Relaxed structures: LaNiO3

In LaNiO3, one Ni atom in 8 was replaced by Si or Ge. All runs used one cell of 40 atoms, in which the atoms and the lattice relaxed.

Si substituting for Ni in LaNiO3 (R-3c), 1 in 8, spin-polarized, relaxed in r2SCAN:
{"group": "R-3", "cell": {"a": 10.903, "c": 13.08}, "sites": [["La", "6c", 0, 0, 0.2519], ["La", "18f", 0.0018, 0.5009, 0.751], ["Ni", "3b", 0, 0, 0.5], ["Ni", "9d", 0, 0.5, 0.5], ["Ni", "9e", 0, 0.5, 0], ["O", "18f", 0.0021, 0.7775, 0.253], ["O", "18f", 0.0057, 0.2794, 0.2491], ["O", "18f", 0.0554, 0.9009, 0.9213], ["O", "18f", 0.0562, 0.1702, 0.4158], ["Si", "3a", 0, 0, 0]]}

Si substituting for Ni in LaNiO3 (R-3c), 1 in 8, spin-polarized, relaxed in PBEsol (doubtful):
{"group": "R-3", "cell": {"a": 10.802, "c": 12.955}, "sites": [["La", "6c", 0, 0, 0.2523], ["La", "18f", 0.0021, 0.5007, 0.2492], ["Ni", "3b", 0, 0, 0.5], ["Ni", "9d", 0, 0.5, 0.5], ["Ni", "9e", 0, 0.5, 0], ["O", "18f", 0.0002, 0.226, 0.7499], ["O", "18f", 0.0005, 0.726, 0.7497], ["O", "18f", 0.0537, 0.8977, 0.9205], ["O", "18f", 0.0607, 0.1673, 0.417], ["Si", "3a", 0, 0, 0]]}

Si substituting for Ni in LaNiO3 (R-3c), 1 in 8, spin-polarized, relaxed in r2SCAN+rVV10:
{"group": "R-3", "cell": {"a": 10.864, "c": 13.051}, "sites": [["La", "6c", 0, 0, 0.252], ["La", "18f", 0.0015, 0.5008, 0.7508], ["Ni", "3b", 0, 0, 0.5], ["Ni", "9d", 0, 0.5, 0.5], ["Ni", "9e", 0, 0.5, 0], ["O", "18f", 0.0018, 0.7763, 0.2528], ["O", "18f", 0.0053, 0.2781, 0.2491], ["O", "18f", 0.0562, 0.9013, 0.9213], ["O", "18f", 0.0572, 0.1697, 0.4158], ["Si", "3a", 0, 0, 0]]}

Ge substituting for Ni in LaNiO3 (R-3c), 1 in 8, relaxed in r2SCAN:
{"group": "R-3", "cell": {"a": 10.875, "c": 13.127}, "sites": [["Ge", "3a", 0, 0, 0], ["La", "6c", 0, 0, 0.2532], ["La", "18f", 0.0059, 0.5019, 0.2491], ["Ni", "3b", 0, 0, 0.5], ["Ni", "9d", 0, 0.5, 0.5], ["Ni", "9e", 0, 0.5, 0], ["O", "18f", 0.0009, 0.7725, 0.2487], ["O", "18f", 0.0017, 0.729, 0.7485], ["O", "18f", 0.0561, 0.8932, 0.9178], ["O", "18f", 0.0651, 0.1669, 0.4168]]}

Ge substituting for Ni in LaNiO3 (R-3c), 1 in 8, relaxed in PBEsol:
{"group": "R-3", "cell": {"a": 10.837, "c": 13.003}, "sites": [["Ge", "3a", 0, 0, 0], ["La", "6c", 0, 0, 0.2535], ["La", "18f", 0.0065, 0.5022, 0.2492], ["Ni", "3b", 0, 0, 0.5], ["Ni", "9d", 0, 0.5, 0.5], ["Ni", "9e", 0, 0.5, 0], ["O", "18f", 0.0011, 0.775, 0.2486], ["O", "18f", 0.0023, 0.727, 0.7479], ["O", "18f", 0.0543, 0.8904, 0.9172], ["O", "18f", 0.0639, 0.1671, 0.417]]}

Ge substituting for Ni in LaNiO3 (R-3c), 1 in 8, relaxed in r2SCAN+rVV10:
{"group": "R-3", "cell": {"a": 10.835, "c": 13.093}, "sites": [["Ge", "3a", 0, 0, 0], ["La", "6c", 0, 0, 0.253], ["La", "18f", 0.0061, 0.5021, 0.2492], ["Ni", "3b", 0, 0, 0.5], ["Ni", "9d", 0, 0.5, 0.5], ["Ni", "9e", 0, 0.5, 0], ["O", "18f", 0.0012, 0.7716, 0.2486], ["O", "18f", 0.0023, 0.7303, 0.7481], ["O", "18f", 0.0571, 0.8939, 0.9177], ["O", "18f", 0.0665, 0.167, 0.4169]]}
